Relaxed structures: MoO2Se

Hydrostatic pressure was applied to MoO2Se. The atoms and the lattice relaxed at each pressure.

MoO2Se (P4/mmm), at 5 GPa, relaxed in PBE (VASP):
{"group": "P4/mmm", "cell": {"a": 3.75, "c": 5.025}, "sites": [["Mo", "1a", 0, 0, 0], ["O", "2f", 0, 0.5, 0], ["Se", "1b", 0, 0, 0.5]]}

MoO2Se (P4/mmm), at 10 GPa, relaxed in PBE (VASP):
{"group": "P4/mmm", "cell": {"a": 3.72, "c": 4.953}, "sites": [["Mo", "1a", 0, 0, 0], ["O", "2f", 0, 0.5, 0], ["Se", "1b", 0, 0, 0.5]]}

MoO2Se (P4/mmm), at 15 GPa, relaxed in PBE (VASP):
{"group": "P4/mmm", "cell": {"a": 3.694, "c": 4.893}, "sites": [["Mo", "1a", 0, 0, 0], ["O", "2f", 0, 0.5, 0], ["Se", "1b", 0, 0, 0.5]]}
